Relaxed structures: GeSi5

In GeSi5, every Si atom was replaced by Sn or Pb. Each began in the structure of GeSi5, and the atoms and the lattice relaxed within its symmetry.

GeSi5 (P3m1), relaxed in PBEsol (GPAW):
{"group": "P3m1", "cell": {"a": 3.875, "c": 9.484}, "sites": [["Ge", "1a", 0, 0, 0.1667], ["Si", "1a", 0, 0, 0.4205], ["Si", "1b", "1/3", "2/3", 0.5016], ["Si", "1b", "1/3", "2/3", 0.7502], ["Si", "1c", "2/3", "1/3", 0.0794], ["Si", "1c", "2/3", "1/3", 0.8317]]}

GeSn5 (P3m1), relaxed in PBEsol (GPAW):
{"group": "P3m1", "cell": {"a": 4.517, "c": 11.077}, "sites": [["Ge", "1a", 0, 0, 0.1661], ["Sn", "1a", 0, 0, 0.4053], ["Sn", "1b", "1/3", "2/3", 0.4952], ["Sn", "1b", "1/3", "2/3", 0.7493], ["Sn", "1c", "2/3", "1/3", 0.0946], ["Sn", "1c", "2/3", "1/3", 0.8394]]}
